Relaxed structures: Cu2GeTe3

In Cu2GeTe3, one Te atom in 15 (next to 2 Cu and 2 Ge) was replaced by Si or Sn. All runs used one cell of 30 atoms, in which the atoms and the lattice relaxed.

Cu2GeTe3 (Cm), relaxed in PBEsol (VASP):
{"group": "Cm", "cell": {"a": 7.247, "b": 12.559, "c": 4.274, "beta": 125.99}, "sites": [["Cu", "4b", 0.4996, 0.1675, 0.9997], ["Ge", "2a", 0.4759, 0.5, 0.9766], ["Te", "2a", 0.258, 0, 0.7584], ["Te", "4b", 0.2301, 0.326, 0.7293]]}

Si substituting for Te (next to 2 Cu and 2 Ge) in Cu2GeTe3 (Cm), 1 in 15, relaxed in PBEsol (VASP):
30
Lattice="-6.2844 -6.2245 -2.938 -6.2844 6.2245 -2.938 8.3929 0 -5.9056" pbc="T T T"
Te -2.025 0 -10.273
Te -6.303 0 -10.237
Cu -2.074 -2.095 -8.84
Cu -2.074 2.095 -8.84
Te 4.215 -2.164 -7.503
Te -4.183 -2.118 -7.462
Te 0.028 -2.118 -7.451
Te -4.183 2.118 -7.462
Te 0.028 2.118 -7.451
Te 4.215 2.164 -7.503
Ge -8.333 0 -6.112
Ge 4.141 0 -6.041
Cu -4.183 -4.119 -5.919
Cu -0.005 -4.12 -5.916
Ge -3.928 0 -5.91
Ge -0.251 0 -5.898
Cu -4.183 4.119 -5.919
Cu -0.005 4.12 -5.916
Te -6.295 -4.055 -4.535
Te -2.094 -3.934 -4.531
Te -2.094 3.934 -4.531
Te -6.295 4.055 -4.535
Te -6.225 0 -4.431
Te 2.026 0 -4.378
Si -2.098 0 -4.285
Cu -6.288 -2.061 -2.967
Cu -2.094 -1.899 -3.012
Cu -2.094 1.899 -3.012
Cu -6.288 2.061 -2.967
Ge 0.011 0 -0.135

Sn substituting for Te (next to 2 Cu and 2 Ge) in Cu2GeTe3 (Cm), 1 in 15, relaxed in PBEsol (VASP):
30
Lattice="-6.373 -6.242 -2.951 -6.373 6.242 -2.951 8.5069 0 -5.9227" pbc="T T T"
Te -6.363 0 -10.288
Te -2.08 0 -10.329
Cu -2.125 -2.074 -8.856
Cu -2.125 2.074 -8.856
Te 4.215 -2.183 -7.504
Te -4.272 -2.131 -7.527
Te 0.023 -2.126 -7.526
Te -4.272 2.131 -7.527
Te 0.023 2.126 -7.526
Te 4.215 2.183 -7.504
Ge -8.497 0 -6.151
Ge 4.25 0 -6.054
Cu -4.225 -4.134 -5.977
Cu -0.009 -4.119 -5.971
Ge -4.115 0 -5.991
Ge -0.136 0 -5.979
Cu -4.225 4.134 -5.977
Cu -0.009 4.119 -5.971
Te -2.119 -3.966 -4.593
Te -2.119 3.966 -4.593
Te -6.312 -4.059 -4.546
Te -6.381 0 -4.485
Te -6.312 4.059 -4.546
Te 2.119 0 -4.435
Sn -2.132 0 -4.134
Cu -6.381 -2.046 -2.993
Cu -6.381 2.046 -2.993
Cu -2.119 -2.186 -2.82
Cu -2.119 2.186 -2.82
Ge 0.017 0 -0.136
